ZrGeSi4N8 (R3m)

This crystal was derived from SnGeSi4N8 (R3m; itself made from Si3N4 by substitution) by replacing Sn by Zr.

Structure relaxed by PBE in the program VASP. Also run on that structure: the hybrid HSE06@PBE (GPAW). Relaxed separately: the machine-learned potential PET-MAD-S 1.6.

Computing times, on virtual CPUs of a shared server
Method | k-points | One run
PBE (VASP) | 5×5×5 | not given
HSE06@PBE (GPAW) | 3×3×3 | 3.8 min on 2 CPUs
PET-MAD-S 1.6 | n/a | under 1 s on 1 CPU
One run is the wall time to compute the 14-atom cell from scratch, at fixed geometry with those k-points, plus any analysis of its bands, orbitals and charges, which differs between methods.

Method | Band gap (eV) | Formation energy (eV/atom) | Volume per atom (Å³) | Bulk modulus (GPa)
PBE | 1.35 | −0.676 | 9.72 | n/a
HSE06@PBE | 2.63 | n/a | n/a | n/a
PET-MAD-S 1.6 | n/a | −0.855 | 9.49 | 254

In PBE the gap is direct; the valence edge is mainly N p; the conduction edge is mainly Zr d and Ge s.

At 0 K, PET-MAD-S 1.6 finds no imaginary vibration at the zone centre.

The crystal is trigonal (R3m). Its primitive cell in POSCAR format:
ZrGeSi4N8
1.0
2.8678 -1.6557 -4.7766
-2.8678 -1.6557 -4.7766
0 3.3114 -4.7766
N Si Ge Zr
8 4 1 1
Direct
0.1201 0.1201 0.5954
0.6149 0.6149 0.6149
0.6351 0.1327 0.6351
0.1327 0.6351 0.6351
0.1201 0.5954 0.1201
0.5954 0.1201 0.1201
0.6351 0.6351 0.1327
0.1364 0.1364 0.1364
0.3743 0.8799 0.3743
0.8799 0.3743 0.3743
0.3743 0.3743 0.8799
0.7574 0.7574 0.7574
0.994 0.994 0.994
0.3801 0.3801 0.3801